Relaxed structures: ScInN2

Films of ScInN2 with (110) faces were cut to different thicknesses. Each has the bulk's composition, and bare surfaces. Indices refer to the conventional cell of the ordered crystal (P4/mmm). On the cubic axes of the simpler crystal in which Sc and In aren't told apart, (110) is of the type {100}. The in-plane lattice was held at the bulk's, and all atoms relaxed.

The (110) surface of ScInN2 (P4/mmm), 11.4 Å film, relaxed in PBEsol (Quantum ESPRESSO):
20
Lattice="4.6003 0 0 0 4.5447 0 0 0 22.1068" pbc="T T F"
In 2.3 0 6.47
N 2.3 2.272 6.456
N 0 0 6.625
Sc 0 2.272 6.621
Sc 0 0 8.795
N 2.3 0 8.777
N 0 2.272 8.774
In 2.3 2.272 8.754
N 0 0 11.053
In 2.3 0 11.053
Sc 0 2.272 11.053
N 2.3 2.272 11.053
Sc 0 0 13.311
N 2.3 0 13.33
N 0 2.272 13.332
In 2.3 2.272 13.353
N 0 0 15.482
Sc 0 2.272 15.486
In 2.3 0 15.636
N 2.3 2.272 15.65
